Relaxed structures: ZnPbSn2P3Sb

Biaxial strain was applied to ZnPbSn2P3Sb in the (100) plane. Positive strain is tensile. Indices refer to the conventional cell of the ordered crystal (P1). The atoms and the rest of the lattice relaxed, so that the only stress is the imposed one.

ZnPbSn2P3Sb (P1), relaxed in GAM (VASP):
8
Lattice="2.4924 -6.5901 -0.0783 3.038 -4.1259 5.624 -6.3106 0.1066 -0.0663" pbc="T T T"
P -0.56 -3.26 0.025
Pb -4.523 -1.584 0.654
Sb 2.566 -5.901 1.357
Sn -1.787 -3.846 2.238
P -0.623 -8.486 3.144
Sn 1.055 -6.664 3.673
P -0.116 -4.439 4.086
Zn 3.827 -9.195 4.731

ZnPbSn2P3Sb (P1), -1% biaxial strain in the (100) plane, relaxed in r2SCAN (our DFT code):
8
Lattice="2.3445 -6.402 -0.0294 2.8705 -4.0427 5.5602 -6.1266 0.0312 -0.0308" pbc="T T T"
P -0.597 -3.144 0.109
Pb -4.327 -1.7 0.614
Sb 2.432 -5.814 1.311
Sn -1.857 -3.802 2.254
P -0.836 -8.259 3.197
Sn 0.953 -6.523 3.614
P -0.164 -4.304 4.072
Zn 3.625 -8.968 4.842

ZnPbSn2P3Sb (P1), -1% biaxial strain in the (100) plane, relaxed in PBEsol (our DFT code):
8
Lattice="2.3113 -6.3108 -0.0159 2.8553 -3.9873 5.4887 -6.1226 0.0006 -0.0375" pbc="T T T"
P -0.622 -3.057 0.146
Pb -4.281 -1.773 0.579
Sb 2.423 -5.765 1.245
Sn -1.9 -3.787 2.247
P -0.909 -8.134 3.17
Sn 0.939 -6.45 3.544
P -0.17 -4.24 4.046
Zn 3.563 -8.818 4.812

ZnPbSn2P3Sb (P1), -1% biaxial strain in the (100) plane, relaxed in GAM (VASP):
8
Lattice="2.4682 -6.5244 -0.08 3.0332 -4.0727 5.6945 -6.2487 0.1057 -0.0939" pbc="T T T"
P -0.544 -3.212 0.018
Pb -4.459 -1.574 0.647
Sb 2.541 -5.838 1.375
Sn -1.758 -3.808 2.248
P -0.605 -8.394 3.172
Sn 1.075 -6.593 3.717
P -0.116 -4.388 4.119
Zn 3.799 -9.09 4.766

ZnPbSn2P3Sb (P1), -1% biaxial strain in the (100) plane, relaxed in HSE06 (our DFT code):
8
Lattice="2.3541 -6.3719 -0.0488 2.8962 -4.0017 5.5453 -6.1547 0.0299 -0.0451" pbc="T T T"
P -0.613 -3.114 0.095
Pb -4.351 -1.702 0.595
Sb 2.462 -5.785 1.316
Sn -1.861 -3.777 2.228
P -0.815 -8.201 3.137
Sn 0.958 -6.478 3.594
P -0.172 -4.276 4.047
Zn 3.658 -8.905 4.813

ZnPbSn2P3Sb (P1), -0.5% biaxial strain in the (100) plane, relaxed in r2SCAN (our DFT code):
8
Lattice="2.3563 -6.4343 -0.0226 2.8705 -4.0746 5.5244 -6.1575 0.0314 -0.0141" pbc="T T T"
P -0.604 -3.169 0.121
Pb -4.36 -1.707 0.618
Sb 2.442 -5.849 1.31
Sn -1.873 -3.829 2.255
P -0.845 -8.309 3.191
Sn 0.941 -6.56 3.6
P -0.164 -4.332 4.062
Zn 3.634 -9.017 4.816

ZnPbSn2P3Sb (P1), -0.5% biaxial strain in the (100) plane, relaxed in PBEsol (our DFT code):
8
Lattice="2.3229 -6.3427 -0.0068 2.8516 -4.0219 5.452 -6.1535 0.0006 -0.0174" pbc="T T T"
P -0.629 -3.081 0.161
Pb -4.313 -1.78 0.584
Sb 2.432 -5.8 1.245
Sn -1.918 -3.814 2.25
P -0.919 -8.187 3.17
Sn 0.925 -6.488 3.531
P -0.175 -4.27 4.038
Zn 3.569 -8.868 4.787

ZnPbSn2P3Sb (P1), -0.5% biaxial strain in the (100) plane, relaxed in GAM (VASP):
8
Lattice="2.4807 -6.5574 -0.0804 3.0331 -4.0994 5.6561 -6.2801 0.1063 -0.0769" pbc="T T T"
P -0.552 -3.236 0.021
Pb -4.493 -1.578 0.651
Sb 2.551 -5.87 1.363
Sn -1.774 -3.825 2.242
P -0.616 -8.44 3.157
Sn 1.062 -6.628 3.693
P -0.118 -4.412 4.101
Zn 3.817 -9.145 4.751

ZnPbSn2P3Sb (P1), -0.5% biaxial strain in the (100) plane, relaxed in HSE06 (our DFT code):
8
Lattice="2.3659 -6.4041 -0.0427 2.8997 -4.0317 5.5126 -6.1858 0.0302 -0.0325" pbc="T T T"
P -0.619 -3.137 0.105
Pb -4.382 -1.708 0.6
Sb 2.474 -5.817 1.311
Sn -1.877 -3.803 2.227
P -0.82 -8.249 3.131
Sn 0.95 -6.515 3.579
P -0.172 -4.305 4.034
Zn 3.667 -8.954 4.789

ZnPbSn2P3Sb (P1), +0.5% biaxial strain in the (100) plane, relaxed in r2SCAN (our DFT code):
8
Lattice="2.3799 -6.499 -0.0104 2.8701 -4.1372 5.4484 -6.2194 0.0318 0.02" pbc="T T T"
P -0.619 -3.22 0.143
Pb -4.427 -1.721 0.623
Sb 2.466 -5.915 1.304
Sn -1.905 -3.88 2.256
P -0.863 -8.406 3.173
Sn 0.918 -6.633 3.566
P -0.167 -4.388 4.04
Zn 3.653 -9.115 4.76

ZnPbSn2P3Sb (P1), +0.5% biaxial strain in the (100) plane, relaxed in PBEsol (our DFT code):
8
Lattice="2.3463 -6.4064 0.0095 2.8489 -4.0877 5.377 -6.2153 0.0006 0.0183" pbc="T T T"
P -0.638 -3.133 0.185
Pb -4.382 -1.79 0.592
Sb 2.45 -5.865 1.244
Sn -1.949 -3.867 2.249
P -0.935 -8.29 3.163
Sn 0.899 -6.561 3.504
P -0.183 -4.329 4.02
Zn 3.586 -8.97 4.73

ZnPbSn2P3Sb (P1), +0.5% biaxial strain in the (100) plane, relaxed in GAM (VASP):
8
Lattice="2.5056 -6.6232 -0.0754 3.0448 -4.1535 5.5932 -6.343 0.1078 -0.0562" pbc="T T T"
P -0.566 -3.282 0.029
Pb -4.555 -1.588 0.657
Sb 2.58 -5.931 1.351
Sn -1.8 -3.867 2.233
P -0.627 -8.532 3.133
Sn 1.049 -6.701 3.655
P -0.116 -4.466 4.074
Zn 3.842 -9.247 4.712

ZnPbSn2P3Sb (P1), +0.5% biaxial strain in the (100) plane, relaxed in HSE06 (our DFT code):
8
Lattice="2.3897 -6.4683 -0.0302 2.9013 -4.094 5.4424 -6.2479 0.0307 -0.0013" pbc="T T T"
P -0.633 -3.186 0.126
Pb -4.446 -1.719 0.608
Sb 2.495 -5.882 1.306
Sn -1.908 -3.854 2.228
P -0.835 -8.348 3.118
Sn 0.93 -6.589 3.548
P -0.175 -4.362 4.013
Zn 3.684 -9.053 4.739

ZnPbSn2P3Sb (P1), +1% biaxial strain in the (100) plane, relaxed in r2SCAN (our DFT code):
8
Lattice="2.3918 -6.5313 -0.0024 2.8678 -4.1709 5.4099 -6.2504 0.0321 0.0397" pbc="T T T"
P -0.625 -3.246 0.158
Pb -4.462 -1.725 0.627
Sb 2.475 -5.949 1.304
Sn -1.922 -3.909 2.259
P -0.873 -8.457 3.167
Sn 0.906 -6.672 3.552
P -0.169 -4.417 4.032
Zn 3.661 -9.166 4.733

ZnPbSn2P3Sb (P1), +1% biaxial strain in the (100) plane, relaxed in PBEsol (our DFT code):
8
Lattice="2.358 -6.4383 0.0197 2.845 -4.1232 5.339 -6.2463 0.0006 0.0394" pbc="T T T"
P -0.643 -3.159 0.2
Pb -4.417 -1.793 0.597
Sb 2.457 -5.899 1.245
Sn -1.966 -3.896 2.252
P -0.945 -8.344 3.163
Sn 0.886 -6.6 3.492
P -0.189 -4.361 4.014
Zn 3.592 -9.022 4.703

ZnPbSn2P3Sb (P1), +1% biaxial strain in the (100) plane, relaxed in GAM (VASP):
8
Lattice="2.5181 -6.6561 -0.0739 3.0496 -4.1802 5.5602 -6.3743 0.1087 -0.0445" pbc="T T T"
P -0.573 -3.305 0.034
Pb -4.587 -1.592 0.66
Sb 2.594 -5.961 1.344
Sn -1.813 -3.889 2.23
P -0.632 -8.578 3.119
Sn 1.043 -6.737 3.636
P -0.115 -4.493 4.06
Zn 3.853 -9.296 4.689

ZnPbSn2P3Sb (P1), +1% biaxial strain in the (100) plane, relaxed in HSE06 (our DFT code):
8
Lattice="2.4016 -6.5005 -0.0235 2.9004 -4.1261 5.4065 -6.2789 0.031 0.0165" pbc="T T T"
P -0.639 -3.212 0.138
Pb -4.479 -1.723 0.611
Sb 2.505 -5.914 1.305
Sn -1.924 -3.88 2.23
P -0.844 -8.397 3.111
Sn 0.919 -6.626 3.534
P -0.178 -4.392 4.004
Zn 3.693 -9.103 4.713

ZnPbSn2P3Sb (P1), +1% biaxial strain in the (100) plane, relaxed in LDA (CP2K):
8
Lattice="2.3308 -6.3921 0.0073 2.7922 -4.0908 5.221 -6.2041 -0.0101 0.0695" pbc="T T T"
P -0.63 -3.175 0.2
Pb -4.444 -1.733 0.598
Sb 2.416 -5.847 1.245
Sn -1.959 -3.881 2.21
P -0.962 -8.296 3.061
Sn 0.831 -6.557 3.435
P -0.207 -4.337 3.965
Zn 3.566 -8.965 4.575

ZnPbSn2P3Sb (P1), +1% biaxial strain in the (100) plane, other dimensions held, relaxed in r2SCAN (our DFT code):
8
Lattice="2.3918 -6.5313 -0.0166 2.8992 -4.1471 5.4861 -6.2504 0.0319 0.0027" pbc="T T T"
P -0.614 -3.243 0.123
Pb -4.461 -1.711 0.627
Sb 2.476 -5.927 1.321
Sn -1.898 -3.895 2.253
P -0.845 -8.449 3.172
Sn 0.929 -6.663 3.59
P -0.165 -4.41 4.059
Zn 3.683 -9.159 4.772

ZnPbSn2P3Sb (P1), +1% biaxial strain in the (100) plane, other dimensions held, relaxed in PBEsol (our DFT code):
8
Lattice="2.358 -6.4383 0.0012 2.879 -4.0952 5.415 -6.2463 0.0006 0.0001" pbc="T T T"
P -0.631 -3.162 0.159
Pb -4.421 -1.775 0.597
Sb 2.459 -5.873 1.263
Sn -1.939 -3.878 2.243
P -0.917 -8.332 3.157
Sn 0.907 -6.587 3.53
P -0.182 -4.348 4.038
Zn 3.622 -9.016 4.74

ZnPbSn2P3Sb (P1), +1% biaxial strain in the (100) plane, other dimensions held, relaxed in GAM (VASP):
8
Lattice="2.5181 -6.6562 -0.0786 3.0689 -4.1686 5.624 -6.3747 0.1081 -0.0675" pbc="T T T"
P -0.566 -3.303 0.019
Pb -4.588 -1.583 0.657
Sb 2.596 -5.949 1.369
Sn -1.798 -3.887 2.24
P -0.614 -8.575 3.133
Sn 1.06 -6.735 3.675
P -0.113 -4.493 4.093
Zn 3.863 -9.286 4.717

ZnPbSn2P3Sb (P1), +1% biaxial strain in the (100) plane, other dimensions held, relaxed in HSE06 (our DFT code):
8
Lattice="2.4016 -6.5006 -0.0367 2.9297 -4.1039 5.4771 -6.279 0.0307 -0.0176" pbc="T T T"
P -0.628 -3.21 0.106
Pb -4.482 -1.709 0.611
Sb 2.506 -5.893 1.323
Sn -1.901 -3.868 2.224
P -0.817 -8.39 3.113
Sn 0.94 -6.617 3.57
P -0.174 -4.385 4.031
Zn 3.716 -9.096 4.747
